Relaxed structures: UNi5

One point defect at a time was put into UNi5: U-on-Ni antisite (6-fold site); H interstitial; O interstitial. The perfect cell has 24 atoms. In each cell the atoms and the lattice relaxed.

UNi5 (F-43m), relaxed in r2SCAN+rVV10:
{"group": "F-43m", "cell": {"a": 6.673}, "sites": [["Ni", "4c", 0.25, 0.25, 0.25], ["Ni", "16e", 0.1241, 0.1241, 0.6241], ["U", "4a", 0, 0, 0]]}

A neutral U-on-Ni antisite (6-fold site) in UNi5 (F-43m), 24-atom cell, relaxed in r2SCAN:
{"group": "R3m", "cell": {"a": 9.513, "c": 11.959}, "sites": [["Ni", "3a", 0, 0, 0.2559], ["Ni", "9b", 0.0097, 0.5048, 0.6255], ["Ni", "9b", 0.0846, 0.1692, 0.794], ["Ni", "9b", 0.1687, 0.0844, 0.4495], ["Ni", "9b", 0.1691, 0.3383, 0.5806], ["Ni", "18c", 0.0843, 0.4157, 0.7959], ["U", "3a", 0, 0, 0.0046], ["U", "3a", 0, 0, 0.6198], ["U", "9b", 0.0102, 0.5051, 0.9985]]}

A neutral U-on-Ni antisite (6-fold site) in UNi5 (F-43m), 24-atom cell, relaxed in PBEsol:
{"group": "R3m", "cell": {"a": 9.473, "c": 11.908}, "sites": [["Ni", "3a", 0, 0, 0.2556], ["Ni", "9b", 0.009, 0.5045, 0.6255], ["Ni", "9b", 0.0844, 0.1688, 0.7947], ["Ni", "9b", 0.1687, 0.0844, 0.4496], ["Ni", "9b", 0.1692, 0.3384, 0.5807], ["Ni", "18c", 0.0842, 0.4158, 0.7956], ["U", "3a", 0, 0, 0.0046], ["U", "3a", 0, 0, 0.6199], ["U", "9b", 0.0094, 0.5047, 0.9984]]}

A neutral U-on-Ni antisite (6-fold site) in UNi5 (F-43m), 24-atom cell, relaxed in r2SCAN+rVV10:
{"group": "R3m", "cell": {"a": 9.475, "c": 11.919}, "sites": [["Ni", "3a", 0, 0, 0.2556], ["Ni", "9b", 0.0098, 0.5049, 0.6255], ["Ni", "9b", 0.0846, 0.1692, 0.7942], ["Ni", "9b", 0.1687, 0.0843, 0.4493], ["Ni", "9b", 0.1694, 0.3388, 0.5807], ["Ni", "18c", 0.0843, 0.4157, 0.7959], ["U", "3a", 0, 0, 0.0047], ["U", "3a", 0, 0, 0.6197], ["U", "9b", 0.0096, 0.5048, 0.9984]]}

A neutral H interstitial in UNi5 (F-43m), 24-atom cell, relaxed in r2SCAN:
{"group": "Cmm2", "cell": {"a": 9.471, "b": 9.494, "c": 6.738}, "sites": [["H", "2b", 0, 0.5, 0.0417], ["Ni", "2a", 0, 0, 0.2445], ["Ni", "2b", 0, 0.5, 0.2819], ["Ni", "4c", 0.25, 0.25, 0.7507], ["Ni", "4d", 0.1258, 0, 0.6194], ["Ni", "4d", 0.1269, 0.5, 0.6256], ["Ni", "4e", 0, 0.1249, 0.8705], ["Ni", "4e", 0, 0.3699, 0.8707], ["Ni", "8f", 0.1241, 0.2451, 0.1217], ["Ni", "8f", 0.2473, 0.3759, 0.3739], ["U", "4d", 0.2477, 0, 0.9994], ["U", "4e", 0, 0.2482, 0.4988]]}

A neutral H interstitial in UNi5 (F-43m), 24-atom cell, relaxed in PBEsol:
{"group": "Cmm2", "cell": {"a": 9.432, "b": 9.456, "c": 6.716}, "sites": [["H", "2b", 0, 0.5, 0.0409], ["Ni", "2a", 0, 0, 0.2452], ["Ni", "2b", 0, 0.5, 0.2823], ["Ni", "4c", 0.25, 0.25, 0.7506], ["Ni", "4d", 0.1258, 0, 0.62], ["Ni", "4d", 0.1268, 0.5, 0.6252], ["Ni", "4e", 0, 0.1248, 0.8713], ["Ni", "4e", 0, 0.3698, 0.8695], ["Ni", "8f", 0.1241, 0.2461, 0.1219], ["Ni", "8f", 0.2478, 0.3758, 0.3738], ["U", "4d", 0.2479, 0, 0.9995], ["U", "4e", 0, 0.2481, 0.4986]]}

A neutral H interstitial in UNi5 (F-43m), 24-atom cell, relaxed in r2SCAN+rVV10:
{"group": "Cmm2", "cell": {"a": 9.436, "b": 9.459, "c": 6.716}, "sites": [["H", "2a", 0, 0, 0.9584], ["Ni", "2a", 0, 0, 0.7182], ["Ni", "2b", 0, 0.5, 0.7551], ["Ni", "4c", 0.25, 0.25, 0.2496], ["Ni", "4d", 0.1258, 0.5, 0.3804], ["Ni", "4d", 0.127, 0, 0.3745], ["Ni", "4e", 0, 0.1302, 0.1297], ["Ni", "4e", 0, 0.3751, 0.1292], ["Ni", "8f", 0.1241, 0.2545, 0.8782], ["Ni", "8f", 0.2475, 0.1241, 0.6261], ["U", "4d", 0.2478, 0.5, 0.0006], ["U", "4e", 0, 0.2518, 0.5013]]}
